Relaxed structures from a DFT study of Ti on Si's site in Si3N4 (P63/m)

They can include metastable forms and reference structures, such as a clean host or a free molecule. Learned potentials proposed many of the starting structures, and made any amorphous part.

A periodic cell (N48Si35Ti, charge -3, atomic moments summing to 0.8 μB), relaxed in r2SCAN:
84
Lattice="3.8028 -6.5866 5.8122 -7.6055 0 5.8122 -3.8028 -6.5866 -5.8122" pbc="T T T"
N -2.798 -8.74 -2.174
N -6.322 -6.409 -2.199
N -2.346 -4.566 -2.132
Si -3.972 -3.971 -2.075
N -1.041 -11.119 -1.063
Si -6.242 -5.457 -0.787
Si -3.604 -9.277 -0.725
N -5.177 -8.532 -0.722
N -9.035 -6.788 -0.732
N -1.45 -6.763 -0.727
Si -1.552 -5.043 -0.707
N -1.388 -2.018 -0.725
N -4.798 -4.495 -0.637
Ti -0.575 -10.418 0.733
N -7.607 -8.767 0.703
N -2.753 -8.788 0.725
N 0.023 -8.557 0.739
Si -6.018 -8.082 0.722
Si -8.993 -7.713 0.732
Si -1.386 -7.688 0.74
N -6.239 -6.372 0.731
Si -2.256 -1.625 0.732
N -2.393 -4.609 0.759
Si -4.019 -3.993 0.774
N -3.846 -2.293 0.753
Si -2.371 -11.914 1.953
Si -5.38 -11.664 2.172
N -3.837 -10.964 2.17
Si -3.593 -9.277 2.18
N -5.166 -8.518 2.175
N -9.014 -6.786 2.201
N -1.473 -6.773 2.211
Si -6.253 -5.442 2.19
Si 1.426 -5.431 2.249
Si -1.562 -5.055 2.213
Si -9.231 -5.041 2.161
N -4.817 -4.475 2.215
N -7.604 -4.387 2.214
N 0.027 -4.39 2.196
Si -7.406 -2.676 2.192
Si 0.208 -2.676 2.193
N -1.394 -2.022 2.193
N -0.978 -11.221 2.513
Si -7.772 -10.507 3.543
N -6.181 -11.176 3.602
N -7.595 -8.769 3.599
N -2.791 -8.768 3.636
Si -6.01 -8.1 3.644
Si 1.562 -8.085 3.643
Si -1.374 -7.766 3.637
Si -8.985 -7.74 3.646
N -2.43 -4.617 3.644
Si -4.005 -3.92 3.626
N -6.583 -2.175 3.643
N -3.812 -2.217 3.617
Si -2.232 -1.483 3.629
Si -5.172 -1.147 3.636
N -0.011 -8.82 3.69
N -6.207 -6.376 3.657
N 1.326 -6.404 3.652
Si -5.424 -11.628 5.116
N -3.801 -10.978 5.077
Si -3.597 -9.277 5.087
N -5.159 -8.528 5.091
N -1.447 -6.819 5.093
Si -6.192 -5.423 5.112
Si -1.594 -5.088 5.09
N -7.564 -4.383 5.128
N -4.808 -4.394 5.06
N -0.054 -4.381 5.072
Si -7.395 -2.664 5.095
Si 1.42 -5.329 5.293
N -6.208 -11.211 6.545
N -2.792 -8.78 6.547
Si -1.375 -7.771 6.543
N 1.251 -6.563 6.532
N -2.436 -4.628 6.529
Si -4 -3.9 6.499
Si -5.999 -8.06 6.556
N -6.097 -6.326 6.561
N -6.594 -2.154 6.551
N -4.803 -4.377 7.911
N -5.166 -8.537 8.008
N -1.442 -6.811 7.983
